Relaxed structures: Fe3Co6GeSi2

In Fe3Co6GeSi2, every Co atom was replaced by Mn, Ni or Ir. Each began in the structure of Fe3Co6GeSi2, and the atoms and the lattice relaxed within its symmetry.

Fe3Ir6GeSi2 (P-3m1), held on the lattice of Fe3Co6GeSi2, spin-polarized, relaxed in PBEsol (Quantum ESPRESSO):
{"group": "P-3m1", "cell": {"a": 3.945, "c": 9.673}, "sites": [["Fe", "1a", 0, 0, 0], ["Fe", "2d", "1/3", "2/3", 0.6532], ["Ge", "1b", 0, 0, 0.5], ["Ir", "2c", 0, 0, 0.2456], ["Ir", "2d", "1/3", "2/3", 0.3995], ["Ir", "2d", "1/3", "2/3", 0.9086], ["Si", "2d", "1/3", "2/3", 0.1565]]}
